Relaxed structures: Mg2SeTe

One point defect at a time was put into Mg2SeTe: Se vacancy; Te vacancy; Se interstitial. The perfect cell has 52 atoms. Its lattice was held, and the atoms relaxed.

Mg2SeTe (R3m), relaxed in HSE06:
{"group": "R3m", "cell": {"a": 4.385, "c": 21.555}, "sites": [["Mg", "3a", 0, 0, 0.0005], ["Mg", "3a", 0, 0, 0.4881], ["Se", "3a", 0, 0, 0.1201], ["Te", "3a", 0, 0, 0.6177]]}

A neutral Se vacancy in Mg2SeTe (R3m), 52-atom cell, relaxed in HSE06:
{"group": "R3", "cell": {"a": 15.809, "c": 21.555}, "sites": [["Mg", "3a", 0, 0, 0.2048], ["Mg", "3a", 0, 0, 0.6684], ["Mg", "9b", 0.0259, 0.4353, 0.8716], ["Mg", "9b", 0.0263, 0.437, 0.3584], ["Mg", "9b", 0.0497, 0.8737, 0.5423], ["Mg", "9b", 0.0517, 0.8725, 0.0244], ["Mg", "9b", 0.1022, 0.7429, 0.871], ["Mg", "9b", 0.1041, 0.7461, 0.361], ["Mg", "9b", 0.1781, 0.0512, 0.867], ["Mg", "9b", 0.1796, 0.0516, 0.3604], ["Se", "9b", 0.0247, 0.4363, 0.2384], ["Se", "9b", 0.0515, 0.8721, 0.9045], ["Se", "9b", 0.1036, 0.7448, 0.2408], ["Se", "9b", 0.1793, 0.0517, 0.2406], ["Te", "3a", 0, 0, 0.0749], ["Te", "9b", 0.0265, 0.4355, 0.7417], ["Te", "9b", 0.0509, 0.8733, 0.4123], ["Te", "9b", 0.1018, 0.7422, 0.7414], ["Te", "9b", 0.1718, 0.0483, 0.7365]]}

A neutral Se vacancy in Mg2SeTe (R3m), 52-atom cell, relaxed in PBEsol:
{"group": "R3", "cell": {"a": 15.755, "c": 21.477}, "sites": [["Mg", "3a", 0, 0, 0.3328], ["Mg", "3a", 0, 0, 0.795], ["Mg", "9b", 0.0243, 0.5867, 0.9723], ["Mg", "9b", 0.026, 0.5909, 0.4622], ["Mg", "9b", 0.0515, 0.1783, 0.1332], ["Mg", "9b", 0.0517, 0.1795, 0.6395], ["Mg", "9b", 0.1018, 0.3593, 0.4614], ["Mg", "9b", 0.1036, 0.3594, 0.9753], ["Mg", "9b", 0.1734, 0.1246, 0.4567], ["Mg", "9b", 0.1792, 0.1273, 0.9759], ["Se", "9b", 0.0259, 0.5884, 0.0926], ["Se", "9b", 0.052, 0.1794, 0.7595], ["Se", "9b", 0.1035, 0.3583, 0.0954], ["Se", "9b", 0.1794, 0.1277, 0.096], ["Te", "3a", 0, 0, 0.925], ["Te", "9b", 0.0263, 0.5914, 0.5919], ["Te", "9b", 0.0478, 0.1708, 0.2639], ["Te", "9b", 0.1021, 0.3599, 0.5913], ["Te", "9b", 0.1774, 0.1264, 0.5869]]}

A neutral Se vacancy in Mg2SeTe (R3m), 52-atom cell, relaxed in r2SCAN:
{"group": "R3", "cell": {"a": 15.806, "c": 21.546}, "sites": [["Mg", "3a", 0, 0, 0.2048], ["Mg", "3a", 0, 0, 0.6687], ["Mg", "9b", 0.026, 0.4367, 0.3583], ["Mg", "9b", 0.026, 0.4353, 0.8717], ["Mg", "9b", 0.0496, 0.8739, 0.5424], ["Mg", "9b", 0.0517, 0.8725, 0.0243], ["Mg", "9b", 0.1022, 0.7429, 0.8711], ["Mg", "9b", 0.1039, 0.746, 0.3608], ["Mg", "9b", 0.1781, 0.0512, 0.8671], ["Mg", "9b", 0.1795, 0.0516, 0.3604], ["Se", "9b", 0.0246, 0.4362, 0.2383], ["Se", "9b", 0.0515, 0.8722, 0.9045], ["Se", "9b", 0.1035, 0.7448, 0.2408], ["Se", "9b", 0.1793, 0.0517, 0.2406], ["Te", "3a", 0, 0, 0.0749], ["Te", "9b", 0.0264, 0.4357, 0.7418], ["Te", "9b", 0.051, 0.8733, 0.4123], ["Te", "9b", 0.1019, 0.7423, 0.7413], ["Te", "9b", 0.1722, 0.0484, 0.7365]]}

A neutral Te vacancy in Mg2SeTe (R3m), 52-atom cell, relaxed in HSE06:
{"group": "R3", "cell": {"a": 15.809, "c": 21.555}, "sites": [["Mg", "3a", 0, 0, 0.3817], ["Mg", "3a", 0, 0, 0.8448], ["Mg", "9b", 0.0248, 0.4334, 0.5125], ["Mg", "9b", 0.0253, 0.4382, 0.0236], ["Mg", "9b", 0.0378, 0.9001, 0.1797], ["Mg", "9b", 0.0535, 0.873, 0.6907], ["Mg", "9b", 0.0939, 0.7355, 0.5123], ["Mg", "9b", 0.101, 0.7453, 0.0233], ["Mg", "9b", 0.1784, 0.0507, 0.0226], ["Mg", "9b", 0.1885, 0.0575, 0.515], ["Se", "3a", 0, 0, 0.725], ["Se", "9b", 0.0251, 0.4335, 0.392], ["Se", "9b", 0.0504, 0.8734, 0.0596], ["Se", "9b", 0.1003, 0.7406, 0.3923], ["Se", "9b", 0.1809, 0.0521, 0.3942], ["Te", "9b", 0.04, 0.45, 0.894], ["Te", "9b", 0.0546, 0.8743, 0.5605], ["Te", "9b", 0.113, 0.7403, 0.8935], ["Te", "9b", 0.182, 0.0555, 0.8929]]}

A neutral Te vacancy in Mg2SeTe (R3m), 52-atom cell, relaxed in PBEsol:
{"group": "R3", "cell": {"a": 15.755, "c": 21.477}, "sites": [["Mg", "3a", 0, 0, 0.1552], ["Mg", "3a", 0, 0, 0.6212], ["Mg", "9b", 0.0217, 0.5876, 0.3098], ["Mg", "9b", 0.0249, 0.5983, 0.8212], ["Mg", "9b", 0.0506, 0.1782, 0.9767], ["Mg", "9b", 0.0579, 0.1883, 0.4858], ["Mg", "9b", 0.0997, 0.3585, 0.8206], ["Mg", "9b", 0.1048, 0.3582, 0.3099], ["Mg", "9b", 0.1365, 0.0992, 0.8193], ["Mg", "9b", 0.1805, 0.1269, 0.3093], ["Se", "3a", 0, 0, 0.2753], ["Se", "9b", 0.0265, 0.5929, 0.9413], ["Se", "9b", 0.0521, 0.1812, 0.6068], ["Se", "9b", 0.1001, 0.3584, 0.9413], ["Se", "9b", 0.1767, 0.1265, 0.9394], ["Te", "9b", 0.0397, 0.5929, 0.4397], ["Te", "9b", 0.0562, 0.1822, 0.1066], ["Te", "9b", 0.1174, 0.3734, 0.4395], ["Te", "9b", 0.1804, 0.1253, 0.4396]]}

A neutral Te vacancy in Mg2SeTe (R3m), 52-atom cell, relaxed in r2SCAN:
{"group": "R3", "cell": {"a": 15.806, "c": 21.546}, "sites": [["Mg", "3a", 0, 0, 0.379], ["Mg", "3a", 0, 0, 0.8448], ["Mg", "9b", 0.0249, 0.4333, 0.5125], ["Mg", "9b", 0.0252, 0.4382, 0.0235], ["Mg", "9b", 0.038, 0.8999, 0.1803], ["Mg", "9b", 0.0535, 0.873, 0.6908], ["Mg", "9b", 0.0941, 0.7356, 0.5123], ["Mg", "9b", 0.101, 0.7456, 0.0236], ["Mg", "9b", 0.1784, 0.0506, 0.0229], ["Mg", "9b", 0.1879, 0.0572, 0.5146], ["Se", "3a", 0, 0, 0.725], ["Se", "9b", 0.0252, 0.4335, 0.3921], ["Se", "9b", 0.0503, 0.8735, 0.0601], ["Se", "9b", 0.1003, 0.7406, 0.3923], ["Se", "9b", 0.1807, 0.0519, 0.3938], ["Te", "9b", 0.0393, 0.4496, 0.8938], ["Te", "9b", 0.0546, 0.8742, 0.5605], ["Te", "9b", 0.1128, 0.7406, 0.8937], ["Te", "9b", 0.1819, 0.0555, 0.893]]}

A neutral Se interstitial in Mg2SeTe (R3m), 52-atom cell, relaxed in HSE06:
53
Lattice="-6.5771 -6.3288 7.1851 8.7694 -2.5315 7.1851 -2.1924 8.8603 7.1851" pbc="T T T"
Mg -1.732 -1.031 3.67
Mg 2.322 -1.229 3.855
Mg 0.05 2.631 3.903
Se 0.164 -2.513 4.599
Se 2.198 1.292 4.608
Se -2.13 1.403 4.623
Mg -6.494 -6.249 7.128
Mg -4.434 -2.47 7.176
Mg 0.034 -2.503 7.183
Mg 4.415 -2.524 7.186
Mg -2.219 1.245 7.198
Mg 2.202 1.286 7.183
Mg 0.025 5.102 7.214
Te 2.222 -3.791 8.25
Te -2.206 -3.731 8.194
Te 0.003 0.025 8.237
Te 4.381 -0.001 8.242
Te -2.155 3.797 8.241
Te 2.215 3.817 8.25
Te -4.413 0.045 8.343
Mg -2.224 -3.767 11.003
Mg 2.12 -3.775 11.032
Mg 4.351 -0.042 11.023
Mg -0.028 0.054 11.029
Mg -2.126 3.827 11.012
Mg 2.222 3.809 11.036
Mg -4.328 -0.005 11.098
Se -0.092 -5.037 11.78
Se -2.168 -1.264 11.804
Se -6.547 -1.201 11.832
Se 2.111 -1.227 11.753
Se -4.269 2.507 11.803
Se 4.373 2.484 11.763
Se 0.026 2.569 11.787
Se 2.266 6.332 11.794
Se 3.542 -5.931 11.931
Se 4.746 -3.859 11.948
Mg 2.201 -1.291 14.311
Mg 4.453 2.526 14.327
Mg -0.006 -5.066 14.357
Mg -2.166 -1.254 14.376
Mg 0.01 2.55 14.361
Mg -4.355 2.582 14.376
Te 2.236 1.257 15.312
Te 4.476 5.083 15.324
Te 0.018 -2.535 15.422
Te -6.539 1.314 15.437
Te -2.172 1.286 15.426
Te 2.171 -6.299 15.511
Mg 2.265 0.811 18.016
Mg -0.022 -2.628 18.205
Mg -2.149 1.296 18.211
Se -0.025 -0.119 18.929

A neutral Se interstitial in Mg2SeTe (R3m), 52-atom cell, relaxed in PBEsol:
53
Lattice="-6.5545 -6.3071 7.159 8.7394 -2.5228 7.159 -2.1848 8.8299 7.159" pbc="T T T"
Mg -1.715 -1.045 3.643
Mg 2.323 -1.225 3.85
Mg 0.038 2.62 3.907
Se 0.176 -2.513 4.582
Se 2.182 1.287 4.589
Se -2.144 1.378 4.602
Mg -6.46 -6.205 7.095
Mg -4.426 -2.462 7.141
Mg 0.036 -2.499 7.158
Mg 4.402 -2.514 7.156
Mg -2.23 1.216 7.17
Mg 2.19 1.284 7.157
Mg 0.018 5.085 7.196
Te 2.22 -3.778 8.225
Te -2.205 -3.71 8.17
Te -0.002 0.024 8.209
Te 4.366 0.002 8.212
Te -2.15 3.765 8.21
Te 2.206 3.806 8.225
Te -4.415 0.037 8.329
Mg -2.225 -3.753 10.965
Mg 2.124 -3.771 10.998
Mg 4.325 -0.054 10.982
Mg -0.035 0.057 10.99
Mg -2.112 3.812 10.972
Mg 2.22 3.8 11.001
Mg -4.316 -0.007 11.076
Se -0.092 -5.01 11.733
Se 2.095 -1.229 11.698
Se 4.36 2.468 11.704
Se 0.033 2.561 11.737
Se 2.272 6.314 11.744
Se -2.16 -1.262 11.76
Se -6.531 -1.195 11.794
Se -4.239 2.498 11.764
Se 3.515 -5.932 11.895
Se 4.733 -3.824 11.906
Mg 2.194 -1.283 14.249
Mg -0.005 -5.041 14.302
Mg -2.159 -1.247 14.325
Mg 0.005 2.544 14.303
Mg 4.45 2.516 14.26
Mg -4.344 2.579 14.33
Te 2.232 1.261 15.241
Te 4.471 5.067 15.25
Te 0.021 -2.518 15.372
Te -6.523 1.312 15.39
Te -2.167 1.285 15.377
Te 2.158 -6.269 15.471
Mg 2.28 0.805 17.935
Mg -0.022 -2.616 18.143
Mg -2.13 1.307 18.151
Se -0.013 -0.102 18.85

A neutral Se interstitial in Mg2SeTe (R3m), 52-atom cell, relaxed in r2SCAN:
53
Lattice="-6.5759 -6.3277 7.1819 8.7679 -2.5311 7.1819 -2.192 8.8587 7.1819" pbc="T T T"
Mg -1.725 -1.025 3.669
Mg 2.323 -1.228 3.854
Mg 0.054 2.634 3.902
Se 0.166 -2.511 4.598
Se 2.199 1.293 4.606
Se -2.129 1.409 4.623
Mg -6.495 -6.249 7.126
Mg -4.434 -2.47 7.159
Mg 0.035 -2.502 7.179
Mg 4.411 -2.525 7.183
Mg -2.221 1.248 7.197
Mg 2.201 1.286 7.179
Mg 0.025 5.102 7.211
Te 2.22 -3.792 8.249
Te -2.207 -3.728 8.187
Te 0.001 0.027 8.232
Te 4.379 -0.002 8.24
Te -2.156 3.799 8.239
Te 2.214 3.816 8.246
Te -4.414 0.043 8.339
Mg -2.223 -3.766 10.996
Mg 2.128 -3.779 11.033
Mg 4.347 -0.04 11.021
Mg -0.029 0.054 11.025
Mg -2.126 3.829 11.011
Mg 2.22 3.809 11.033
Mg -4.326 -0.006 11.094
Se 2.108 -1.227 11.749
Se -0.093 -5.036 11.776
Se -2.167 -1.265 11.798
Se -6.545 -1.199 11.827
Se -4.265 2.506 11.798
Se 4.371 2.484 11.758
Se 0.025 2.568 11.782
Se 2.264 6.331 11.79
Se 3.545 -5.941 11.919
Se 4.754 -3.856 11.934
Mg -0.007 -5.067 14.35
Mg 2.199 -1.289 14.305
Mg 4.451 2.527 14.32
Mg -2.166 -1.255 14.369
Mg 0.009 2.55 14.354
Mg -4.352 2.583 14.368
Te 2.235 1.258 15.305
Te 4.472 5.081 15.318
Te 0.018 -2.536 15.415
Te -6.538 1.315 15.429
Te -2.171 1.284 15.421
Te 2.17 -6.297 15.505
Mg 2.265 0.801 18.008
Mg -0.022 -2.632 18.196
Mg -2.151 1.295 18.206
Se -0.027 -0.124 18.922
